Relaxed structures: Cd2HgSeTe2

Films of Cd2HgSeTe2 with (010) faces were cut to different thicknesses. Each has the bulk's composition, and bare surfaces. Indices refer to the conventional cell of the ordered crystal (Cmc21). The in-plane lattice was held at the bulk's, and all atoms relaxed.

Cd2HgSeTe2 (Cmc21), relaxed in PBEsol:
{"group": "Cmc2_1", "cell": {"a": 13.486, "b": 7.78, "c": 7.37}, "sites": [["Cd", "8b", 0.1584, 0.3241, 0.5214], ["Hg", "4a", 0, 0.1603, 0.9994], ["Se", "4a", 0, 0.1593, 0.6367], ["Te", "8b", 0.1656, 0.3331, 0.1402]]}

The (010) surface of Cd2HgSeTe2 (Cmc21), 3.9 Å film, relaxed in HSE06:
12
Lattice="7.439 0 0 0 13.6312 0 0 0 14.4099" pbc="T T F"
Te 1.204 4.516 6.124
Te 1.204 9.115 6.124
Se 1.212 0 6.416
Hg 7.296 6.816 6.918
Cd 7.41 2.199 7.072
Cd 7.41 11.432 7.072
Cd 3.691 4.617 7.338
Cd 3.691 9.014 7.338
Hg 3.577 0 7.492
Se 4.931 6.816 7.994
Te 4.923 2.3 8.286
Te 4.923 11.332 8.286

The (010) surface of Cd2HgSeTe2 (Cmc21), 3.9 Å film, relaxed in PBEsol:
12
Lattice="7.3701 0 0 0 13.4865 0 0 0 14.4099" pbc="T T F"
Te 1.197 4.462 6.11
Te 1.197 9.025 6.11
Se 1.201 0 6.387
Hg 7.224 6.743 6.916
Cd 7.339 2.173 7.074
Cd 7.339 11.313 7.074
Cd 3.654 4.57 7.336
Cd 3.654 8.916 7.336
Hg 3.539 0 7.494
Se 4.886 6.743 8.023
Te 4.882 2.282 8.3
Te 4.882 11.205 8.3

The (010) surface of Cd2HgSeTe2 (Cmc21), 3.9 Å film, relaxed in r2SCAN:
12
Lattice="7.445 0 0 0 13.6189 0 0 0 14.4099" pbc="T T F"
Te 1.207 4.508 6.119
Te 1.207 9.111 6.119
Se 1.207 0 6.402
Hg 7.301 6.809 6.926
Cd 7.417 2.195 7.077
Cd 7.417 11.424 7.077
Cd 3.695 4.615 7.333
Cd 3.695 9.004 7.333
Hg 3.579 0 7.484
Se 4.929 6.809 8.008
Te 4.929 2.302 8.29
Te 4.929 11.317 8.29

The (010) surface of Cd2HgSeTe2 (Cmc21), 7.8 Å film, relaxed in HSE06:
24
Lattice="7.439 0 0 0 13.6312 0 0 0 18.3003" pbc="T T F"
Te 1.018 4.533 6.22
Te 1.018 9.098 6.22
Se 1.018 0 6.348
Hg 3.418 0 7.174
Cd 3.54 4.675 7.263
Cd 3.54 8.956 7.263
Cd 0.353 2.198 7.655
Hg 0.303 6.816 7.654
Cd 0.353 11.433 7.655
Te 4.876 2.276 7.883
Te 4.876 11.355 7.883
Se 4.841 6.816 8.007
Se 1.121 6.816 10.293
Te 1.157 2.276 10.417
Te 1.157 11.355 10.417
Cd 4.073 2.198 10.645
Hg 4.022 6.816 10.646
Cd 4.073 11.433 10.645
Cd 7.26 4.675 11.038
Cd 7.26 8.956 11.038
Hg 7.137 0 11.126
Se 4.737 0 11.953
Te 4.737 4.533 12.081
Te 4.737 9.098 12.081

The (010) surface of Cd2HgSeTe2 (Cmc21), 7.8 Å film, relaxed in PBEsol:
24
Lattice="7.3701 0 0 0 13.4865 0 0 0 18.3003" pbc="T T F"
Te 0.988 4.482 6.255
Te 0.988 9.004 6.255
Se 0.983 0 6.369
Hg 3.369 0 7.215
Cd 3.484 4.62 7.309
Cd 3.484 8.867 7.309
Cd 0.377 2.172 7.708
Hg 0.311 6.743 7.721
Cd 0.377 11.314 7.708
Te 4.853 2.255 7.875
Te 4.853 11.232 7.875
Se 4.816 6.743 7.99
Se 1.131 6.743 10.31
Te 1.168 2.255 10.425
Te 1.168 11.232 10.425
Cd 4.062 2.172 10.592
Hg 3.996 6.743 10.579
Cd 4.062 11.314 10.592
Cd 7.169 4.62 10.991
Cd 7.169 8.867 10.991
Hg 7.054 0 11.086
Se 4.668 0 11.932
Te 4.673 4.482 12.046
Te 4.673 9.004 12.046

The (010) surface of Cd2HgSeTe2 (Cmc21), 7.8 Å film, relaxed in r2SCAN:
24
Lattice="7.445 0 0 0 13.6189 0 0 0 18.3003" pbc="T T F"
Te 1.01 4.52 6.221
Te 1.01 9.099 6.221
Se 0.995 0 6.361
Hg 3.395 0 7.203
Cd 3.521 4.673 7.293
Cd 3.521 8.946 7.293
Cd 0.369 2.197 7.688
Hg 0.354 6.809 7.683
Cd 0.369 11.422 7.688
Te 4.89 2.278 7.863
Te 4.89 11.34 7.863
Se 4.854 6.809 7.985
Se 1.131 6.809 10.315
Te 1.167 2.278 10.437
Te 1.167 11.34 10.437
Cd 4.092 2.197 10.612
Hg 4.077 6.809 10.617
Cd 4.092 11.422 10.612
Cd 7.243 4.673 11.008
Cd 7.243 8.946 11.008
Hg 7.118 0 11.097
Se 4.717 0 11.939
Te 4.732 4.52 12.079
Te 4.732 9.099 12.079

The (010) surface of Cd2HgSeTe2 (Cmc21), 11.7 Å film, relaxed in HSE06:
36
Lattice="7.439 0 0 0 13.6312 0 0 0 22.1906" pbc="T T F"
Te 0.976 4.528 6.226
Te 0.976 9.103 6.226
Se 0.965 0 6.311
Hg 3.363 0 7.127
Cd 3.515 4.661 7.217
Cd 3.515 8.971 7.217
Cd 0.301 2.184 7.645
Cd 0.301 11.447 7.645
Hg 0.266 6.816 7.655
Te 4.838 2.258 7.859
Se 4.82 6.816 7.921
Te 4.838 11.373 7.859
Se 1.093 6.816 10.298
Te 1.118 2.254 10.388
Te 1.118 11.377 10.388
Hg 3.796 6.816 10.463
Cd 3.966 2.153 10.588
Cd 3.966 11.478 10.588
Cd 0.246 4.663 11.602
Cd 0.246 8.968 11.602
Hg 0.076 0 11.728
Te 4.837 4.562 11.803
Te 4.837 9.069 11.803
Se 4.812 0 11.892
Se 1.101 0 14.27
Te 1.118 4.557 14.331
Te 1.118 9.074 14.331
Hg 3.986 0 14.535
Cd 4.021 4.632 14.545
Cd 4.021 8.999 14.545
Cd 7.235 2.155 14.973
Cd 7.235 11.476 14.973
Hg 7.082 6.816 15.064
Se 4.684 6.816 15.88
Te 4.695 2.288 15.965
Te 4.695 11.343 15.965

The (010) surface of Cd2HgSeTe2 (Cmc21), 11.7 Å film, relaxed in PBEsol:
36
Lattice="7.3701 0 0 0 13.4865 0 0 0 22.1906" pbc="T T F"
Se 0.938 0 6.339
Te 0.957 4.473 6.27
Te 0.957 9.013 6.27
Hg 3.316 0 7.198
Cd 3.464 4.607 7.295
Cd 3.464 8.88 7.295
Cd 0.316 2.155 7.697
Hg 0.264 6.743 7.714
Cd 0.316 11.331 7.697
Te 4.811 2.237 7.897
Se 4.797 6.743 7.935
Te 4.811 11.25 7.897
Se 1.076 6.743 10.309
Te 1.111 2.228 10.402
Hg 3.757 6.743 10.438
Te 1.111 11.258 10.402
Cd 3.93 2.134 10.585
Cd 3.93 11.353 10.585
Cd 0.245 4.61 11.606
Cd 0.245 8.877 11.606
Hg 0.072 0 11.752
Te 4.797 4.515 11.788
Te 4.797 8.971 11.788
Se 4.761 0 11.881
Se 1.112 0 14.255
Te 1.126 4.507 14.293
Te 1.126 8.98 14.293
Hg 3.949 0 14.476
Cd 4.001 4.588 14.494
Cd 4.001 8.898 14.494
Cd 7.149 2.136 14.896
Cd 7.149 11.35 14.896
Hg 7.001 6.743 14.992
Te 4.642 2.27 15.92
Se 4.623 6.743 15.852
Te 4.642 11.217 15.92

The (010) surface of Cd2HgSeTe2 (Cmc21), 11.7 Å film, relaxed in r2SCAN:
36
Lattice="7.445 0 0 0 13.6189 0 0 0 22.1906" pbc="T T F"
Te 0.976 4.512 6.221
Te 0.976 9.106 6.221
Se 0.944 0 6.311
Hg 3.339 0 7.156
Cd 3.501 4.661 7.256
Cd 3.501 8.958 7.256
Cd 0.309 2.18 7.662
Hg 0.285 6.809 7.652
Cd 0.309 11.439 7.662
Te 4.848 2.258 7.857
Se 4.834 6.809 7.915
Te 4.848 11.361 7.857
Se 1.09 6.809 10.301
Te 1.128 2.256 10.393
Te 1.128 11.363 10.393
Hg 3.796 6.809 10.457
Cd 3.977 2.148 10.578
Cd 3.977 11.471 10.578
Cd 0.254 4.662 11.613
Cd 0.254 8.957 11.613
Hg 0.073 0 11.734
Te 4.85 4.553 11.797
Te 4.85 9.065 11.797
Se 4.812 0 11.89
Se 1.111 0 14.276
Te 1.126 4.551 14.334
Te 1.126 9.068 14.334
Hg 4.008 0 14.538
Cd 4.031 4.629 14.529
Cd 4.031 8.99 14.529
Cd 7.223 2.149 14.934
Cd 7.223 11.47 14.934
Hg 7.062 6.809 15.034
Se 4.667 6.809 15.879
Te 4.699 2.297 15.969
Te 4.699 11.322 15.969
